Relaxed structures: Nb2Al

In Nb2Al, every Nb atom was replaced by Ti, Mo or W. Each began in the structure of Nb2Al, and the atoms and the lattice relaxed within its symmetry.

Nb2Al (I4/mcm), relaxed in rev-vdW-DF2 (VASP):
{"group": "I4/mcm", "cell": {"a": 6.308, "c": 5.198}, "sites": [["Al", "4a", 0, 0, 0.25], ["Nb", "8h", 0.1541, 0.3459, 0.5]]}

Nb2Al (I4/mcm), relaxed in mBEEF (VASP):
{"group": "I4/mcm", "cell": {"a": 6.28, "c": 5.18}, "sites": [["Al", "4a", 0, 0, 0.25], ["Nb", "8h", 0.1545, 0.3455, 0.5]]}

Nb2Al (I4/mcm), relaxed in r2SCAN+rVV10 (VASP):
{"group": "I4/mcm", "cell": {"a": 6.342, "c": 5.19}, "sites": [["Al", "4a", 0, 0, 0.25], ["Nb", "8h", 0.1557, 0.3443, 0.5]]}

Nb2Al (I4/mcm), relaxed in HSE06 (our DFT code):
{"group": "I4/mcm", "cell": {"a": 6.317, "c": 5.167}, "sites": [["Al", "4a", 0, 0, 0.25], ["Nb", "8h", 0.1561, 0.3439, 0.5]]}

Nb2Al (I4/mcm), relaxed in LDA (SIESTA):
{"group": "I4/mcm", "cell": {"a": 6.227, "c": 5.153}, "sites": [["Al", "4a", 0, 0, 0.25], ["Nb", "8h", 0.1538, 0.3462, 0.5]]}

Ti2Al (I4/mcm), relaxed in r2SCAN (our DFT code):
{"group": "I4/mcm", "cell": {"a": 6.367, "c": 5.047}, "sites": [["Al", "4a", 0, 0, 0.25], ["Ti", "8h", 0.1478, 0.3522, 0]]}

Ti2Al (I4/mcm), relaxed in PBEsol (our DFT code):
{"group": "I4/mcm", "cell": {"a": 6.303, "c": 5.043}, "sites": [["Al", "4a", 0, 0, 0.25], ["Ti", "8h", 0.147, 0.353, 0]]}

Ti2Al (I4/mcm), relaxed in rev-vdW-DF2 (VASP):
{"group": "I4/mcm", "cell": {"a": 6.333, "c": 5.06}, "sites": [["Al", "4a", 0, 0, 0.25], ["Ti", "8h", 0.1467, 0.3533, 0]]}

Ti2Al (I4/mcm), relaxed in r2SCAN+rVV10 (VASP):
{"group": "I4/mcm", "cell": {"a": 6.355, "c": 5.035}, "sites": [["Al", "4a", 0, 0, 0.25], ["Ti", "8h", 0.1478, 0.3522, 0]]}

Ti2Al (I4/mcm), relaxed in HSE06 (our DFT code):
{"group": "I4/mcm", "cell": {"a": 6.384, "c": 4.983}, "sites": [["Al", "4a", 0, 0, 0.25], ["Ti", "8h", 0.147, 0.353, 0]]}

Mo2Al (I4/mcm), relaxed in PBEsol (our DFT code):
{"group": "I4/mcm", "cell": {"a": 6.013, "c": 5.01}, "sites": [["Al", "4a", 0, 0, 0.25], ["Mo", "8h", 0.1501, 0.3499, 0.5]]}

Mo2Al (I4/mcm), relaxed in rev-vdW-DF2 (VASP):
{"group": "I4/mcm", "cell": {"a": 6.045, "c": 5.035}, "sites": [["Al", "4a", 0, 0, 0.25], ["Mo", "8h", 0.1502, 0.3498, 0.5]]}

Mo2Al (I4/mcm), relaxed in r2SCAN+rVV10 (VASP):
{"group": "I4/mcm", "cell": {"a": 6.034, "c": 5.026}, "sites": [["Al", "4a", 0, 0, 0.25], ["Mo", "8h", 0.1514, 0.3486, 0.5]]}

Mo2Al (I4/mcm), relaxed in HSE06 (our DFT code):
{"group": "I4/mcm", "cell": {"a": 6.01, "c": 5.015}, "sites": [["Al", "4a", 0, 0, 0.25], ["Mo", "8h", 0.1517, 0.3483, 0.5]]}

W2Al (I4/mcm), relaxed in r2SCAN (our DFT code):
{"group": "I4/mcm", "cell": {"a": 6.065, "c": 4.982}, "sites": [["Al", "4a", 0, 0, 0.25], ["W", "8h", 0.1556, 0.3444, 0.5]]}

W2Al (I4/mcm), relaxed in rev-vdW-DF2 (VASP):
{"group": "I4/mcm", "cell": {"a": 6.075, "c": 4.985}, "sites": [["Al", "4a", 0, 0, 0.25], ["W", "8h", 0.1553, 0.3447, 0.5]]}

W2Al (I4/mcm), relaxed in mBEEF (VASP):
{"group": "I4/mcm", "cell": {"a": 6.014, "c": 4.94}, "sites": [["Al", "4a", 0, 0, 0.25], ["W", "8h", 0.1551, 0.3449, 0.5]]}

W2Al (I4/mcm), relaxed in r2SCAN+rVV10 (VASP):
{"group": "I4/mcm", "cell": {"a": 6.039, "c": 4.966}, "sites": [["Al", "4a", 0, 0, 0.25], ["W", "8h", 0.1547, 0.3453, 0.5]]}

W2Al (I4/mcm), relaxed in HSE06 (our DFT code):
{"group": "I4/mcm", "cell": {"a": 6.052, "c": 4.964}, "sites": [["Al", "4a", 0, 0, 0.25], ["W", "8h", 0.1559, 0.3441, 0.5]]}

W2Al (I4/mcm), held on the lattice of Nb2Al, relaxed in r2SCAN (our DFT code):
{"group": "I4/mcm", "cell": {"a": 6.336, "c": 5.194}, "sites": [["Al", "4a", 0, 0, 0.25], ["W", "8h", 0.1493, 0.3507, 0.5]]}

W2Al (I4/mcm), held on the lattice of Nb2Al, relaxed in PBEsol (our DFT code):
{"group": "I4/mcm", "cell": {"a": 6.279, "c": 5.179}, "sites": [["Al", "4a", 0, 0, 0.25], ["W", "8h", 0.15, 0.35, 0.5]]}

W2Al (I4/mcm), held on the lattice of Nb2Al, relaxed in rev-vdW-DF2 (VASP):
{"group": "I4/mcm", "cell": {"a": 6.308, "c": 5.198}, "sites": [["Al", "4a", 0, 0, 0.25], ["W", "8h", 0.1501, 0.3499, 0.5]]}

W2Al (I4/mcm), held on the lattice of Nb2Al, relaxed in r2SCAN+rVV10 (VASP):
{"group": "I4/mcm", "cell": {"a": 6.342, "c": 5.191}, "sites": [["Al", "4a", 0, 0, 0.25], ["W", "8h", 0.1434, 0.3566, 0.5]]}

W2Al (I4/mcm), held on the lattice of Nb2Al, relaxed in HSE06 (our DFT code):
{"group": "I4/mcm", "cell": {"a": 6.317, "c": 5.167}, "sites": [["Al", "4a", 0, 0, 0.25], ["W", "8h", 0.1514, 0.3486, 0.5]]}
